Relaxed structures: RbAuSe

Biaxial strain was applied to RbAuSe in the (001) plane. Positive strain is tensile. The atoms and the rest of the lattice relaxed, so that the only stress is the imposed one.

RbAuSe (Cmcm), -2% biaxial strain in the (001) plane, relaxed in PBEsol (VASP):
{"group": "Cmcm", "cell": {"a": 6.627, "b": 8.194, "c": 6.922}, "sites": [["Au", "4a", 0, 0, 0], ["Rb", "4c", 0, 0.3681, 0.75], ["Se", "4c", 0, 0.2067, 0.25]]}

RbAuSe (Cmcm), -1% biaxial strain in the (001) plane, relaxed in PBEsol (VASP):
{"group": "Cmcm", "cell": {"a": 6.695, "b": 8.277, "c": 6.851}, "sites": [["Au", "4a", 0, 0, 0], ["Rb", "4c", 0, 0.3666, 0.75], ["Se", "4c", 0, 0.2069, 0.25]]}

RbAuSe (Cmcm), +1% biaxial strain in the (001) plane, relaxed in PBEsol (VASP):
{"group": "Cmcm", "cell": {"a": 6.83, "b": 8.444, "c": 6.729}, "sites": [["Au", "4a", 0, 0, 0], ["Rb", "4c", 0, 0.3632, 0.25], ["Se", "4c", 0, 0.2065, 0.75]]}

RbAuSe (Cmcm), +2% biaxial strain in the (001) plane, relaxed in PBEsol (VASP):
{"group": "Cmcm", "cell": {"a": 6.898, "b": 8.528, "c": 6.677}, "sites": [["Au", "4a", 0, 0, 0], ["Rb", "4c", 0, 0.3611, 0.75], ["Se", "4c", 0, 0.2061, 0.25]]}

RbAuSe (Cmcm), +2% biaxial strain in the (001) plane, other dimensions held, relaxed in PBEsol (VASP):
{"group": "Cmcm", "cell": {"a": 6.898, "b": 8.528, "c": 6.787}, "sites": [["Au", "4a", 0, 0, 0], ["Rb", "4c", 0, 0.3603, 0.75], ["Se", "4c", 0, 0.203, 0.25]]}
